Relaxed structures: CsBeAs

The crystal structure of CsBeAs was changed from C2/m to P-6m2, P4/nmm or P63/mmc. The composition was held, and the atoms and the lattice relaxed within each structure's symmetry.

CsBeAs (C2/m), relaxed in WC (GPAW):
{"group": "C2/m", "cell": {"a": 13.87, "b": 3.864, "c": 6.584, "beta": 106.88}, "sites": [["As", "4i", 0.1405, 0.5, 0.8068], ["Be", "4i", 0.2158, 0, 0.9232], ["Cs", "4i", 0.0911, 0, 0.311]]}

CsBeAs (C2/m), relaxed in vdW-DF3-opt1 (Quantum ESPRESSO):
{"group": "C2/m", "cell": {"a": 13.822, "b": 3.856, "c": 6.55, "beta": 106.62}, "sites": [["As", "4i", 0.1409, 0.5, 0.8057], ["Be", "4i", 0.2165, 0, 0.9217], ["Cs", "4i", 0.0912, 0, 0.3098]]}

CsBeAs (C2/m), relaxed in r2SCAN+rVV10 (our DFT code):
{"group": "C2/m", "cell": {"a": 13.992, "b": 3.861, "c": 6.611, "beta": 106.71}, "sites": [["As", "4i", 0.1428, 0.5, 0.8086], ["Be", "4i", 0.2163, 0, 0.923], ["Cs", "4i", 0.0904, 0, 0.3099]]}

CsBeAs (P-6m2), relaxed in WC (GPAW):
{"group": "P-6m2", "cell": {"a": 3.902, "c": 5.836}, "sites": [["As", "1d", "1/3", "2/3", 0.5], ["Be", "1b", 0, 0, 0.5], ["Cs", "1e", "2/3", "1/3", 0]]}

CsBeAs (P-6m2), relaxed in vdW-DF3-opt1 (Quantum ESPRESSO):
{"group": "P-6m2", "cell": {"a": 3.897, "c": 5.841}, "sites": [["As", "1d", "1/3", "2/3", 0.5], ["Be", "1b", 0, 0, 0.5], ["Cs", "1e", "2/3", "1/3", 0]]}

CsBeAs (P-6m2), relaxed in r2SCAN+rVV10 (our DFT code):
{"group": "P-6m2", "cell": {"a": 3.898, "c": 5.913}, "sites": [["As", "1d", "1/3", "2/3", 0.5], ["Be", "1b", 0, 0, 0.5], ["Cs", "1e", "2/3", "1/3", 0]]}

CsBeAs (P4/nmm), relaxed in PBEsol (our DFT code):
{"group": "P4/nmm", "origin": 2, "cell": {"a": 4.026, "c": 9.396}, "sites": [["As", "2c", 0.25, 0.25, 0.133], ["Be", "2a", 0.25, 0.75, 0], ["Cs", "2c", 0.25, 0.25, 0.6752]]}

CsBeAs (P4/nmm), relaxed in WC (GPAW):
{"group": "P4/nmm", "origin": 2, "cell": {"a": 4.045, "c": 9.437}, "sites": [["As", "2c", 0.25, 0.25, 0.133], ["Be", "2a", 0.25, 0.75, 0], ["Cs", "2c", 0.25, 0.25, 0.6758]]}

CsBeAs (P4/nmm), relaxed in vdW-DF3-opt1 (Quantum ESPRESSO):
{"group": "P4/nmm", "origin": 2, "cell": {"a": 4.049, "c": 8.912}, "sites": [["As", "2c", 0.25, 0.25, 0.1411], ["Be", "2a", 0.25, 0.75, 0], ["Cs", "2c", 0.25, 0.25, 0.6578]]}

CsBeAs (P4/nmm), relaxed in r2SCAN+rVV10 (our DFT code):
{"group": "P4/nmm", "origin": 2, "cell": {"a": 4.058, "c": 9.008}, "sites": [["As", "2c", 0.25, 0.25, 0.1388], ["Be", "2a", 0.25, 0.75, 0], ["Cs", "2c", 0.25, 0.25, 0.6578]]}

CsBeAs (P63/mmc), relaxed in PBEsol (our DFT code):
{"group": "P6_3/mmc", "cell": {"a": 3.888, "c": 11.692}, "sites": [["As", "2d", "1/3", "2/3", 0.75], ["Be", "2c", "1/3", "2/3", 0.25], ["Cs", "2a", 0, 0, 0]]}

CsBeAs (P63/mmc), relaxed in WC (GPAW):
{"group": "P6_3/mmc", "cell": {"a": 3.902, "c": 11.704}, "sites": [["As", "2d", "1/3", "2/3", 0.75], ["Be", "2c", "1/3", "2/3", 0.25], ["Cs", "2a", 0, 0, 0]]}

CsBeAs (P63/mmc), relaxed in vdW-DF3-opt1 (Quantum ESPRESSO):
{"group": "P6_3/mmc", "cell": {"a": 3.896, "c": 11.709}, "sites": [["As", "2d", "1/3", "2/3", 0.75], ["Be", "2c", "1/3", "2/3", 0.25], ["Cs", "2a", 0, 0, 0]]}

CsBeAs (P63/mmc), relaxed in r2SCAN+rVV10 (our DFT code):
{"group": "P6_3/mmc", "cell": {"a": 3.897, "c": 11.85}, "sites": [["As", "2d", "1/3", "2/3", 0.75], ["Be", "2c", "1/3", "2/3", 0.25], ["Cs", "2a", 0, 0, 0]]}
